Relaxed structures: Y2IrGe

The outermost plane of Ir on both faces of a (010) film of Y2IrGe was replaced by Co, Ni or Rh. The film has 16 atoms in its cell. They relaxed, at the in-plane lattice that an earlier step gave it.

A (010) film of Y2IrGe, about 8 Å thick (on the ordered crystal's own axes), relaxed in PBEsol:
16
Lattice="7.9079 0.0001 0 -2.0426 5.3585 0 0 0 19.1516" pbc="T T F"
Ge 1.082 3.325 6.401
Y 6.046 3.723 6.548
Y 2.993 0.964 6.573
Ir 5.867 0.843 6.664
Y -0.059 1.413 8.485
Y 3.004 4.346 8.511
Ir -0.044 4.574 8.457
Ge 4.864 1.989 8.631
Ge 1.001 3.37 10.521
Y 2.861 1.012 10.641
Ir 5.91 0.785 10.694
Y 5.924 3.946 10.667
Ir -0.001 4.515 12.487
Y -0.181 1.636 12.604
Y 2.873 4.394 12.579
Ge 4.783 2.033 12.75

A (010) film of Y2IrGe, about 8 Å thick (on the ordered crystal's own axes), relaxed in r2SCAN:
16
Lattice="7.9079 0.0001 0 -2.0426 5.3585 0 0 0 19.1516" pbc="T T F"
Ge 1.075 3.308 6.312
Y 2.982 0.945 6.503
Y 6.067 3.733 6.495
Ir 5.865 0.851 6.619
Ir -0.031 4.566 8.446
Y -0.051 1.422 8.471
Y 2.981 4.336 8.468
Ge 4.856 1.981 8.595
Ge 1.009 3.377 10.556
Ir 5.896 0.792 10.706
Y 2.884 1.022 10.683
Y 5.916 3.936 10.681
Ir 0 4.507 12.533
Y 2.884 4.414 12.648
Y -0.202 1.626 12.657
Ge 4.791 2.05 12.839

A (010) film of Y2IrGe, about 8 Å thick (on the ordered crystal's own axes), with Co for the outermost Ir, relaxed in PBEsol:
16
Lattice="7.9079 0.0001 0 -2.0426 5.3585 0 0 0 19.3487" pbc="T T F"
Ge 1.074 3.336 6.519
Y 2.967 0.971 6.69
Y 6.058 3.715 6.689
Co 5.816 0.892 6.899
Y -0.056 1.417 8.608
Y 2.999 4.345 8.617
Ir -0.068 4.613 8.58
Ge 4.86 1.975 8.703
Ge 1.005 3.383 10.646
Y 2.867 1.014 10.732
Y 5.922 3.942 10.74
Ir 5.934 0.745 10.769
Co 0.049 4.467 12.45
Y -0.192 1.643 12.659
Y 2.898 4.387 12.658
Ge 4.791 2.023 12.83

A (010) film of Y2IrGe, about 8 Å thick (on the ordered crystal's own axes), with Co for the outermost Ir, relaxed in r2SCAN:
16
Lattice="7.9079 0.0001 0 -2.0426 5.3585 0 0 0 19.3487" pbc="T T F"
Ge 1.062 3.323 6.44
Y 2.948 0.956 6.618
Y 6.07 3.739 6.645
Co 5.813 0.902 6.844
Y -0.053 1.433 8.606
Y 2.974 4.334 8.579
Ir -0.06 4.623 8.573
Ge 4.849 1.966 8.653
Ge 1.016 3.393 10.696
Y 5.918 3.926 10.743
Ir 5.926 0.735 10.775
Y 2.892 1.025 10.77
Co 0.053 4.456 12.505
Y -0.205 1.62 12.704
Y 2.918 4.402 12.731
Ge 4.804 2.036 12.909

A (010) film of Y2IrGe, about 8 Å thick (on the ordered crystal's own axes), with Ni for the outermost Ir, relaxed in PBEsol:
16
Lattice="7.9079 0.0001 0 -2.0426 5.3585 0 0 0 19.3487" pbc="T T F"
Ge 1.02 3.347 6.539
Y 2.88 0.985 6.704
Y 6.038 3.825 6.737
Ni 5.908 0.783 6.878
Ge 4.833 1.968 8.634
Y 2.948 4.307 8.638
Ir -0.096 4.67 8.627
Y -0.042 1.47 8.687
Ir 5.962 0.689 10.722
Y 2.918 1.052 10.711
Ge 1.032 3.391 10.715
Y 5.907 3.889 10.662
Ni -0.043 4.576 12.471
Y -0.173 1.534 12.612
Y 2.985 4.373 12.645
Ge 4.846 2.011 12.81

A (010) film of Y2IrGe, about 8 Å thick (on the ordered crystal's own axes), with Ni for the outermost Ir, relaxed in r2SCAN:
16
Lattice="7.9079 0.0001 0 -2.0426 5.3585 0 0 0 19.3487" pbc="T T F"
Ge 1.027 3.34 6.458
Y 2.877 0.971 6.634
Y 6.058 3.822 6.683
Ni 5.908 0.786 6.834
Ge 4.824 1.964 8.598
Y 2.939 4.304 8.612
Ir -0.089 4.673 8.607
Y -0.041 1.477 8.676
Ir 5.954 0.685 10.742
Y 2.927 1.054 10.737
Y 5.907 3.882 10.673
Ge 1.041 3.395 10.751
Ni -0.042 4.572 12.514
Y -0.192 1.536 12.666
Y 2.989 4.388 12.714
Ge 4.839 2.018 12.89

A (010) film of Y2IrGe, about 8 Å thick (on the ordered crystal's own axes), with Rh for the outermost Ir, relaxed in PBEsol:
16
Lattice="7.9079 0.0001 0 -2.0426 5.3585 0 0 0 19.3487" pbc="T T F"
Ge 1.07 3.332 6.507
Rh 5.862 0.845 6.75
Y 2.954 0.976 6.685
Y 6.058 3.738 6.668
Y -0.065 1.427 8.61
Y 2.988 4.345 8.616
Ir -0.069 4.61 8.576
Ge 4.86 1.982 8.698
Y 2.877 1.013 10.732
Ge 1.005 3.377 10.651
Y 5.931 3.932 10.739
Ir 5.934 0.749 10.773
Rh 0.003 4.513 12.599
Y -0.193 1.621 12.681
Y 2.912 4.383 12.664
Ge 4.795 2.026 12.842

A (010) film of Y2IrGe, about 8 Å thick (on the ordered crystal's own axes), with Rh for the outermost Ir, relaxed in r2SCAN:
16
Lattice="7.9079 0.0001 0 -2.0426 5.3585 0 0 0 19.3487" pbc="T T F"
Ge 1.064 3.317 6.417
Y 2.939 0.959 6.616
Y 6.08 3.744 6.618
Rh 5.854 0.856 6.694
Y -0.061 1.439 8.603
Y 2.965 4.339 8.579
Ir -0.062 4.61 8.565
Ge 4.848 1.976 8.658
Ge 1.017 3.382 10.691
Y 5.926 3.92 10.746
Ir 5.927 0.749 10.784
Y 2.9 1.02 10.77
Y -0.215 1.614 12.731
Y 2.927 4.4 12.733
Rh 0.011 4.502 12.655
Ge 4.801 2.041 12.931
